Relaxed structures: MgZnGe2Sb4

In MgZnGe2Sb4, every Ge atom was replaced by Si, Sn or Pb. Each began in the structure of MgZnGe2Sb4, and the atoms and the lattice relaxed within its symmetry.

MgZnPb2Sb4 (I-4), held on the lattice of MgZnGe2Sb4, relaxed in PBEsol (VASP):
{"group": "I-4", "cell": {"a": 6.233, "c": 12.215}, "sites": [["Mg", "2a", 0, 0, 0], ["Pb", "2b", 0, 0, 0.5], ["Pb", "2c", 0, 0.5, 0.25], ["Sb", "8g", 0.2207, 0.7391, 0.8708], ["Zn", "2d", 0, 0.5, 0.75]]}
